Relaxed structures: SrPdTe

Films of SrPdTe with (11-20) faces were cut to different thicknesses. Each has the bulk's composition, and bare surfaces. Indices refer to the conventional cell of the ordered crystal (P-6m2). The in-plane lattice was held at the bulk's, and all atoms relaxed.

The (11-20) surface of SrPdTe (P-6m2), 4.6 Å film, relaxed in r2SCAN:
18
Lattice="12.8346 0 0 0 8.0436 0 0 0 15.2944" pbc="T T F"
Te 2.263 1.269 6.172
Te 10.572 1.269 6.172
Te 6.417 6.677 6.195
Sr 4.313 3.974 6.802
Sr 8.522 3.974 6.802
Sr 0 4.231 6.814
Pd 6.417 1.246 6.889
Pd 2.047 6.778 6.988
Pd 10.787 6.778 6.988
Pd 2.047 2.756 8.306
Pd 10.787 2.756 8.306
Pd 6.417 5.268 8.406
Sr 0 0.209 8.48
Sr 4.313 7.996 8.493
Sr 8.522 7.996 8.493
Te 6.417 2.655 9.099
Te 2.263 5.291 9.123
Te 10.572 5.291 9.123

The (11-20) surface of SrPdTe (P-6m2), 4.6 Å film, relaxed in PBEsol:
18
Lattice="12.6645 0 0 0 7.948 0 0 0 15.2944" pbc="T T F"
Te 2.264 1.186 6.149
Te 10.401 1.186 6.149
Te 6.332 6.649 6.203
Sr 4.267 3.944 6.774
Sr 8.398 3.944 6.774
Pd 6.332 1.264 6.904
Sr 0 4.246 6.85
Pd 2.044 6.673 7.053
Pd 10.62 6.673 7.053
Pd 2.044 2.699 8.241
Pd 10.62 2.699 8.241
Sr 0 0.272 8.444
Pd 6.332 5.238 8.39
Sr 4.267 7.918 8.521
Sr 8.398 7.918 8.521
Te 6.332 2.675 9.092
Te 2.264 5.16 9.145
Te 10.401 5.16 9.145

The (11-20) surface of SrPdTe (P-6m2), 6.9 Å film, relaxed in r2SCAN:
27
Lattice="12.8346 0 0 0 8.0436 0 0 0 17.5888" pbc="T T F"
Te 2.299 1.453 6.288
Te 10.535 1.453 6.288
Te 6.417 6.568 6.282
Sr 0 3.789 6.645
Sr 4.289 4.064 6.632
Sr 8.545 4.064 6.632
Pd 6.417 1.144 6.868
Pd 2.079 6.905 6.893
Pd 10.755 6.905 6.893
Sr 0 0.142 8.794
Pd 2.158 2.496 8.794
Pd 10.676 2.496 8.794
Te 6.417 2.834 8.794
Te 2.109 5.192 8.794
Te 10.725 5.192 8.794
Pd 6.417 5.533 8.794
Sr 4.302 8.018 8.794
Sr 8.533 8.018 8.794
Pd 6.417 1.144 10.721
Pd 2.079 6.905 10.696
Pd 10.755 6.905 10.696
Sr 0 3.789 10.944
Sr 4.289 4.064 10.957
Sr 8.545 4.064 10.957
Te 2.299 1.453 11.301
Te 10.535 1.453 11.301
Te 6.417 6.568 11.307

The (11-20) surface of SrPdTe (P-6m2), 6.9 Å film, relaxed in PBEsol:
27
Lattice="12.6645 0 0 0 7.948 0 0 0 17.5888" pbc="T T F"
Te 2.277 1.421 6.317
Te 10.388 1.421 6.317
Te 6.332 6.515 6.313
Sr 4.232 4.023 6.647
Sr 8.433 4.023 6.647
Sr 0 3.744 6.66
Pd 6.332 1.151 6.875
Pd 2.056 6.812 6.902
Pd 10.608 6.812 6.902
Sr 0 0.132 8.794
Pd 2.141 2.461 8.794
Pd 10.524 2.461 8.794
Te 6.332 2.82 8.794
Te 2.074 5.116 8.794
Te 10.59 5.116 8.794
Pd 6.332 5.475 8.794
Sr 4.248 7.924 8.794
Sr 8.417 7.924 8.794
Pd 6.332 1.151 10.714
Pd 2.056 6.812 10.686
Pd 10.608 6.812 10.686
Sr 0 3.744 10.929
Sr 4.232 4.023 10.942
Sr 8.433 4.023 10.942
Te 2.277 1.421 11.272
Te 10.388 1.421 11.272
Te 6.332 6.515 11.275

The (11-20) surface of SrPdTe (P-6m2), 9.2 Å film, relaxed in r2SCAN:
36
Lattice="12.8346 0 0 0 8.0436 0 0 0 19.8832" pbc="T T F"
Te 6.417 6.574 6.247
Te 2.27 1.451 6.262
Te 10.565 1.451 6.262
Sr 0 3.871 6.71
Sr 4.297 4.035 6.678
Sr 8.537 4.035 6.678
Pd 6.417 1.148 6.832
Pd 2.09 6.896 6.842
Pd 10.744 6.896 6.842
Sr 0 0.058 8.668
Pd 2.111 2.589 8.727
Pd 10.724 2.589 8.727
Pd 6.417 5.445 8.718
Sr 4.294 8.035 8.659
Sr 8.541 8.035 8.659
Te 6.417 2.758 8.85
Te 2.169 5.275 8.84
Te 10.665 5.275 8.84
Te 2.169 1.253 11.043
Te 10.665 1.253 11.043
Te 6.417 6.779 11.033
Pd 6.417 1.424 11.165
Sr 4.294 4.013 11.224
Sr 8.541 4.013 11.224
Sr 0 4.079 11.215
Pd 2.111 6.611 11.156
Pd 10.724 6.611 11.156
Pd 2.09 2.874 13.041
Pd 10.744 2.874 13.041
Pd 6.417 5.17 13.051
Sr 4.297 0.014 13.205
Sr 8.537 0.014 13.205
Sr 0 7.893 13.173
Te 6.417 2.553 13.636
Te 2.27 5.473 13.621
Te 10.565 5.473 13.621

The (11-20) surface of SrPdTe (P-6m2), 9.2 Å film, relaxed in PBEsol:
36
Lattice="12.6645 0 0 0 7.948 0 0 0 19.8832" pbc="T T F"
Te 2.239 1.418 6.302
Te 10.426 1.418 6.302
Te 6.332 6.517 6.293
Sr 0 3.841 6.736
Sr 4.239 3.989 6.705
Sr 8.425 3.989 6.705
Pd 6.332 1.15 6.853
Pd 2.068 6.803 6.867
Pd 10.597 6.803 6.867
Sr 0 0.044 8.689
Pd 2.085 2.559 8.734
Pd 10.58 2.559 8.734
Pd 6.332 5.383 8.73
Sr 4.239 7.942 8.682
Sr 8.426 7.942 8.682
Te 6.332 2.733 8.865
Te 2.143 5.207 8.861
Te 10.521 5.207 8.861
Te 2.143 1.233 11.023
Te 10.521 1.233 11.023
Te 6.332 6.707 11.018
Pd 2.085 6.533 11.149
Pd 10.58 6.533 11.149
Pd 6.332 1.409 11.153
Sr 0 4.018 11.194
Sr 4.239 3.968 11.201
Sr 8.426 3.968 11.201
Pd 2.068 2.829 13.016
Pd 10.597 2.829 13.016
Pd 6.332 5.124 13.03
Sr 0 7.815 13.147
Sr 4.239 0.015 13.179
Sr 8.425 0.015 13.179
Te 6.332 2.543 13.591
Te 2.239 5.392 13.581
Te 10.426 5.392 13.581
